Relaxed structures: Cu3BiTe4

In Cu3BiTe4, every Bi atom was replaced by P, Nb or Sb. Each began in the structure of Cu3BiTe4, and the atoms and the lattice relaxed within its symmetry.

Cu3BiTe4 (P-43m), relaxed in LDA (VASP):
{"group": "P-43m", "cell": {"a": 6.015}, "sites": [["Bi", "1a", 0, 0, 0], ["Cu", "3c", 0, 0.5, 0.5], ["Te", "4e", 0.2786, 0.2786, 0.2786]]}

Cu3BiTe4 (P-43m), relaxed in SOGGA (VASP):
{"group": "P-43m", "cell": {"a": 6.037}, "sites": [["Bi", "1a", 0, 0, 0], ["Cu", "3c", 0, 0.5, 0.5], ["Te", "4e", 0.2784, 0.2784, 0.2784]]}

Cu3PTe4 (P-43m), relaxed in PBEsol (GPAW):
{"group": "P-43m", "cell": {"a": 5.853}, "sites": [["Cu", "3c", 0, 0.5, 0.5], ["P", "1a", 0, 0, 0], ["Te", "4e", 0.2569, 0.2569, 0.2569]]}

Cu3NbTe4 (P-43m), relaxed in r2SCAN (VASP):
{"group": "P-43m", "cell": {"a": 5.998}, "sites": [["Cu", "3c", 0, 0.5, 0.5], ["Nb", "1a", 0, 0, 0], ["Te", "4e", 0.2555, 0.2555, 0.2555]]}

Cu3NbTe4 (P-43m), relaxed in PBEsol (GPAW):
{"group": "P-43m", "cell": {"a": 5.932}, "sites": [["Cu", "3c", 0, 0.5, 0.5], ["Nb", "1a", 0, 0, 0], ["Te", "4e", 0.2567, 0.2567, 0.2567]]}

Cu3SbTe4 (P-43m), relaxed in r2SCAN (VASP):
{"group": "P-43m", "cell": {"a": 6.068}, "sites": [["Cu", "3c", 0, 0.5, 0.5], ["Sb", "1a", 0, 0, 0], ["Te", "4e", 0.2706, 0.2706, 0.2706]]}

Cu3SbTe4 (P-43m), relaxed in PBEsol (GPAW):
{"group": "P-43m", "cell": {"a": 6.01}, "sites": [["Cu", "3c", 0, 0.5, 0.5], ["Sb", "1a", 0, 0, 0], ["Te", "4e", 0.2725, 0.2725, 0.2725]]}

Cu3SbTe4 (P-43m), relaxed in LDA (VASP):
{"group": "P-43m", "cell": {"a": 5.965}, "sites": [["Cu", "3c", 0, 0.5, 0.5], ["Sb", "1a", 0, 0, 0], ["Te", "4e", 0.2736, 0.2736, 0.2736]]}

Cu3SbTe4 (P-43m), relaxed in SOGGA (VASP):
{"group": "P-43m", "cell": {"a": 5.988}, "sites": [["Cu", "3c", 0, 0.5, 0.5], ["Sb", "1a", 0, 0, 0], ["Te", "4e", 0.2733, 0.2733, 0.2733]]}
